Relaxed structures: U2Ni12P7

One point defect at a time was put into U2Ni12P7: P vacancy (7-fold site); Ni-on-U antisite (18-fold site). The perfect cell has 42 atoms. In each cell the atoms and the lattice relaxed.

A neutral P vacancy (7-fold site) in U2Ni12P7 (P-6), 42-atom cell, spin-polarized, relaxed in PBEsol:
41
Lattice="0 0 -7.179 8.9413 0.0123 0 -4.4813 -7.7662 0" pbc="T T T"
Ni 1.775 -6.365 -7.178
Ni 3.635 -4.735 -7.163
P 5.838 -4.246 -7.172
Ni 0.129 -3.076 -7.164
Ni 6.75 -2.201 -7.166
P -2.312 -7.443 -5.384
Ni -0.169 -6.843 -5.384
P 3.154 -6.099 -5.384
Ni 5.308 -5.511 -5.384
Ni 1.575 -4.455 -5.384
Ni -1.428 -4.162 -5.384
U 4.449 -2.542 -5.384
P -0.772 -1.973 -5.384
Ni 1.541 -1.832 -5.384
Ni 6.595 -0.379 -5.384
Ni 1.775 -6.365 -3.59
Ni -1.958 -6.129 -3.566
P -0.027 -5.212 -3.556
Ni 3.635 -4.735 -3.605
P 5.838 -4.246 -3.596
Ni 0.129 -3.076 -3.605
P 2.318 -2.929 -3.581
Ni 6.75 -2.201 -3.602
P 5.217 -0.53 -3.577
Ni 2.989 -0.777 -3.513
U 0.09 -0.003 -3.514
Ni -0.163 -6.885 -1.795
P 3.132 -6.061 -1.795
Ni 5.28 -5.459 -1.795
Ni 1.526 -4.467 -1.795
Ni -1.388 -4.258 -1.795
U 4.442 -2.553 -1.795
P -0.813 -2.046 -1.795
Ni 1.477 -1.86 -1.795
Ni 6.593 -0.401 -1.795
Ni 2.989 -0.777 -0.077
U 0.09 -0.003 -0.075
Ni -1.958 -6.129 -0.024
P -0.027 -5.212 -0.034
P 2.318 -2.929 -0.008
P 5.217 -0.53 -0.012
